Relaxed structures from a DFT study of InP (F-43m) with Bi on 6.25% of the P sites (1.2×10²¹ cm⁻³); periodic array of neutral dopants, at the undoped r2SCAN+rVV10 lattice

They can include metastable forms, forms that only their symmetry keeps from distorting, and reference structures, such as a clean host or a free molecule. Many lattices were held, and may come from another functional.

A doped cell (BiIn16P15), relaxed in r2SCAN on the undoped crystal's lattice:
{"group": "I-43m", "cell": {"a": 11.771}, "sites": [["Bi", "2a", 0, 0, 0], ["In", "8c", 0.1365, 0.1365, 0.8635], ["In", "24g", 0.1231, 0.1231, 0.3748], ["P", "6b", 0, 0, 0.5], ["P", "24g", 0.0003, 0.2535, 0.2535]]}
